Relaxed structures: Ag3VF8

One point defect at a time was put into Ag3VF8: F vacancy (site 2 of 3); Ag vacancy (2-fold site); F interstitial. The perfect cell has 36 atoms. Its lattice was held, and the atoms relaxed.

Ag3VF8 (C222), relaxed in PBEsol:
{"group": "C222", "cell": {"a": 5.614, "b": 10.79, "c": 7.092}, "sites": [["Ag", "2b", 0, 0.5, 0], ["Ag", "4k", 0.25, 0.25, 0.2358], ["F", "4g", 0, 0.3065, 0], ["F", "4h", 0, 0.3302, 0.5], ["F", "8l", 0.2225, 0.4858, 0.3193], ["V", "2c", 0, 0.5, 0.5]]}

Ag3VF8 (C222), relaxed in r2SCAN:
{"group": "C222", "cell": {"a": 5.483, "b": 10.934, "c": 7.118}, "sites": [["Ag", "2b", 0, 0.5, 0], ["Ag", "4k", 0.25, 0.25, 0.238], ["F", "4g", 0, 0.3074, 0], ["F", "4h", 0, 0.3327, 0.5], ["F", "8l", 0.2277, 0.4878, 0.3199], ["V", "2c", 0, 0.5, 0.5]]}

A neutral Ag vacancy (2-fold site) in Ag3VF8 (C222), 36-atom cell, spin-polarized, relaxed in PBEsol:
35
Lattice="-5.6137 0 7.0915 2.8069 -5.3952 7.0915 2.8069 5.3952 7.0915" pbc="T T T"
V 0.049 0.133 3.769
F 0.542 1.878 3.941
F 1.23 -0.279 5.024
F -1.197 0.316 5.06
Ag 1.488 3.007 5.644
F -0.334 -2.135 6.975
F 2.807 -2.838 7.092
F 2.807 3.741 7.092
Ag 0.044 -0.048 7.193
F 0.311 2.046 7.338
Ag 1.096 -3.091 8.307
Ag -1.129 2.686 8.904
F 1.23 -0.421 9.338
F -1.259 -0.186 9.376
F 1.616 -4.76 9.64
F -4.385 -0.191 9.566
F 0 -2.143 10.637
V 0 -0.358 10.637
F 0 1.515 10.637
F -2.326 3.784 10.567
F 2.326 3.784 10.707
F -1.616 -4.76 11.634
F 4.385 -0.191 11.709
F -1.23 -0.421 11.936
F 1.259 -0.186 11.899
Ag 1.129 2.686 12.37
Ag -1.096 -3.091 12.968
F -0.311 2.046 13.936
Ag -0.044 -0.048 14.082
F 0.334 -2.135 14.299
Ag -1.488 3.007 15.631
F 1.197 0.316 16.215
F -1.23 -0.279 16.251
F -0.542 1.878 17.333
V -0.049 0.133 17.506

A neutral Ag vacancy (2-fold site) in Ag3VF8 (C222), 36-atom cell, spin-polarized, relaxed in r2SCAN:
35
Lattice="-5.4829 0 7.1177 2.7414 -5.4669 7.1177 2.7414 5.4669 7.1177" pbc="T T T"
V -0.019 0.182 3.835
F 0.474 1.92 3.985
F 1.184 -0.261 5.06
F -1.233 0.385 5.16
Ag 1.413 3.213 5.677
F -0.428 -2.166 6.999
F 2.741 -2.937 7.118
F 2.741 4.029 7.118
Ag 0.117 -0.092 7.251
F 0.502 2.013 7.355
Ag 0.973 -3.247 8.271
Ag -0.92 2.767 8.933
F 1.249 -0.5 9.393
F -1.243 -0.33 9.392
F -4.327 -0.136 9.643
F 1.462 -4.815 9.745
F -2.176 3.912 10.559
F 0 -2.247 10.677
V 0 -0.467 10.677
F 0 1.399 10.677
F 2.176 3.912 10.794
F -1.462 -4.815 11.608
F 4.327 -0.136 11.711
F -1.249 -0.5 11.96
F 1.243 -0.33 11.961
Ag 0.92 2.767 12.42
Ag -0.973 -3.247 13.082
F -0.502 2.013 13.999
Ag -0.117 -0.092 14.102
F 0.428 -2.166 14.354
Ag -1.413 3.213 15.676
F 1.233 0.385 16.193
F -1.184 -0.261 16.293
F -0.474 1.92 17.368
V 0.019 0.182 17.518

A neutral F interstitial in Ag3VF8 (C222), 36-atom cell, relaxed in PBEsol:
37
Lattice="-5.6137 0 7.0915 2.8069 -5.3952 7.0915 2.8069 5.3952 7.0915" pbc="T T T"
F -1.063 -0.174 2.116
V 0 -0.348 3.546
F 0 1.567 3.546
F -1.427 -0.295 4.637
F 1.063 -0.174 4.975
Ag 1.292 2.616 5.2
F -0.242 1.951 6.641
Ag -5.334 -0.077 7.063
F -2.807 -0.056 7.092
Ag -0.28 -0.077 7.12
F -0.178 -2.036 7.839
Ag -2.031 1.873 8.423
Ag -2.415 -1.803 8.749
Ag 1.515 -2.779 8.984
F 1.144 0.121 9.358
F -4.187 -0.295 9.546
F -1.386 0.136 9.707
F -2.784 -3.492 10.454
F 2.807 3.32 10.637
F 0.117 -1.704 10.714
V 0.129 0.114 10.81
F -0.023 1.903 10.821
F 4.469 0.121 11.917
F 1.446 0.139 11.964
F -1.059 -0.01 12.169
Ag -0.392 3.592 12.526
Ag -0.776 -3.522 12.852
F -2.629 3.359 13.435
F 0 -1.977 14.183
Ag 0 0.094 14.183
F 0 2.151 14.183
F -2.565 -3.445 14.633
F 1.059 -0.01 16.197
F -1.446 0.139 16.403
V -0.129 0.114 17.556
F -0.117 -1.704 17.653
F 1.386 0.136 18.659
